Relaxed structures: Hf3CrAl2C2

In Hf3CrAl2C2, one C atom in 8 (next to 3 Cr and 3 Hf) was replaced by B, N or Si. All runs used one cell of 32 atoms, in which the atoms and the lattice relaxed.

B substituting for C (next to 3 Cr and 3 Hf) in Hf3CrAl2C2 (P3m1), 1 in 8, spin-polarized, relaxed in r2SCAN:
{"group": "P3m1", "cell": {"a": 6.408, "c": 13.924}, "sites": [["Al", "1b", "1/3", "2/3", 0.2459], ["Al", "1c", "2/3", "1/3", 0.7651], ["Al", "3d", 0.167, 0.334, 0.7662], ["Al", "3d", 0.3348, 0.1674, 0.2456], ["B", "1a", 0, 0, 0.9756], ["C", "1a", 0, 0, 0.5052], ["C", "3d", 0.5001, 0.0002, 0.5052], ["C", "3d", 0.5004, 0.0008, 0.9822], ["Cr", "1b", "1/3", "2/3", 0.9163], ["Cr", "3d", 0.3461, 0.1731, 0.9139], ["Hf", "1b", "1/3", "2/3", 0.5965], ["Hf", "1c", "2/3", "1/3", 0.0764], ["Hf", "1c", "2/3", "1/3", 0.4151], ["Hf", "3d", "1/6", 0.3333, 0.4147], ["Hf", "3d", 0.1674, 0.3347, 0.0763], ["Hf", "3d", 0.3331, 0.1666, 0.5972]]}

B substituting for C (next to 3 Cr and 3 Hf) in Hf3CrAl2C2 (P3m1), 1 in 8, spin-polarized, relaxed in PBEsol:
{"group": "P3m1", "cell": {"a": 6.335, "c": 13.809}, "sites": [["Al", "1b", "1/3", "2/3", 0.2453], ["Al", "1c", "2/3", "1/3", 0.7666], ["Al", "3d", 0.1657, 0.3313, 0.769], ["Al", "3d", 0.3319, 0.1659, 0.2452], ["B", "1a", 0, 0, 0.9717], ["C", "1a", 0, 0, 0.5063], ["C", "3d", 0.5, 0, 0.5064], ["C", "3d", 0.5008, 0.0016, 0.9809], ["Cr", "1b", "1/3", "2/3", 0.9139], ["Cr", "3d", 0.3517, 0.1758, 0.9119], ["Hf", "1b", "1/3", "2/3", 0.5988], ["Hf", "1c", "2/3", "1/3", 0.0758], ["Hf", "1c", "2/3", "1/3", 0.4155], ["Hf", "3d", 0.1666, 0.3332, 0.4155], ["Hf", "3d", 0.1673, 0.3346, 0.0741], ["Hf", "3d", 0.333, 0.1665, 0.5991]]}

N substituting for C (next to 3 Cr and 3 Hf) in Hf3CrAl2C2 (P3m1), 1 in 8, spin-polarized, relaxed in r2SCAN:
{"group": "P3m1", "cell": {"a": 6.397, "c": 13.91}, "sites": [["Al", "1b", "1/3", "2/3", 0.2442], ["Al", "1c", "2/3", "1/3", 0.7649], ["Al", "3d", 0.1647, 0.3295, 0.7647], ["Al", "3d", 0.3298, 0.1649, 0.2448], ["C", "1a", 0, 0, 0.5041], ["C", "3d", 0.0001, 0.5001, 0.5041], ["C", "3d", 0.0003, 0.5001, 0.9828], ["Cr", "1b", "1/3", "2/3", 0.9167], ["Cr", "3d", 0.3344, 0.1672, 0.918], ["Hf", "1b", "1/3", "2/3", 0.5959], ["Hf", "1c", "2/3", "1/3", 0.0782], ["Hf", "1c", "2/3", "1/3", 0.413], ["Hf", "3d", 0.1665, 0.3331, 0.0761], ["Hf", "3d", 0.1667, 0.3334, 0.4135], ["Hf", "3d", 0.3333, 0.1667, 0.5953], ["N", "1a", 0, 0, 0.9853]]}

N substituting for C (next to 3 Cr and 3 Hf) in Hf3CrAl2C2 (P3m1), 1 in 8, spin-polarized, relaxed in PBEsol:
{"group": "P3m1", "cell": {"a": 6.322, "c": 13.704}, "sites": [["Al", "1b", "1/3", "2/3", 0.2428], ["Al", "1c", "2/3", "1/3", 0.7709], ["Al", "3d", 0.1667, 0.3334, 0.7699], ["Al", "3d", 0.3318, 0.1659, 0.2433], ["C", "1a", 0, 0, 0.5062], ["C", "3d", 0, 0.5, 0.5061], ["C", "3d", 0.0004, 0.5002, 0.9795], ["Cr", "1b", "1/3", "2/3", 0.9138], ["Cr", "3d", 0.3294, 0.1647, 0.9147], ["Hf", "1b", "1/3", "2/3", 0.5998], ["Hf", "1c", "2/3", "1/3", 0.0722], ["Hf", "1c", "2/3", "1/3", 0.4143], ["Hf", "3d", 0.1665, 0.3331, 0.0716], ["Hf", "3d", 0.1667, 0.3333, 0.4145], ["Hf", "3d", 0.3335, 0.1667, 0.5995], ["N", "1a", 0, 0, 0.9828]]}

Si substituting for C (next to 3 Cr and 3 Hf) in Hf3CrAl2C2 (P3m1), 1 in 8, spin-polarized, relaxed in r2SCAN:
{"group": "P3m1", "cell": {"a": 6.508, "c": 13.826}, "sites": [["Al", "1b", "1/3", "2/3", 0.246], ["Al", "1c", "2/3", "1/3", 0.7595], ["Al", "3d", 0.1602, 0.3204, 0.7677], ["Al", "3d", 0.3194, 0.1597, 0.2472], ["C", "1a", 0, 0, 0.5059], ["C", "3d", 0.0001, 0.5001, 0.506], ["C", "3d", 0.502, 0.0039, 0.9875], ["Cr", "1b", "1/3", "2/3", 0.9148], ["Cr", "3d", 0.3948, 0.1974, 0.9135], ["Hf", "1b", "1/3", "2/3", 0.5985], ["Hf", "1c", "2/3", "1/3", 0.0856], ["Hf", "1c", "2/3", "1/3", 0.4151], ["Hf", "3d", 0.1668, 0.3336, 0.4159], ["Hf", "3d", 0.1681, 0.3362, 0.0762], ["Hf", "3d", 0.3319, 0.166, 0.5972], ["Si", "1a", 0, 0, 0.9412]]}

Si substituting for C (next to 3 Cr and 3 Hf) in Hf3CrAl2C2 (P3m1), 1 in 8, spin-polarized, relaxed in PBEsol:
{"group": "P3m1", "cell": {"a": 6.427, "c": 13.674}, "sites": [["Al", "1b", "1/3", "2/3", 0.2441], ["Al", "1c", "2/3", "1/3", 0.758], ["Al", "3d", 0.1657, 0.3315, 0.7743], ["Al", "3d", 0.3185, 0.1593, 0.2467], ["C", "1a", 0, 0, 0.5068], ["C", "3d", 0.5001, 0.0002, 0.5076], ["C", "3d", 0.5021, 0.0043, 0.9869], ["Cr", "1b", "1/3", "2/3", 0.9188], ["Cr", "3d", 0.4087, 0.2044, 0.9103], ["Hf", "1b", "1/3", "2/3", 0.6007], ["Hf", "1c", "2/3", "1/3", 0.0865], ["Hf", "1c", "2/3", "1/3", 0.4155], ["Hf", "3d", 0.166, 0.3321, 0.072], ["Hf", "3d", 0.1669, 0.3337, 0.4167], ["Hf", "3d", 0.3307, 0.1654, 0.5998], ["Si", "1a", 0, 0, 0.927]]}
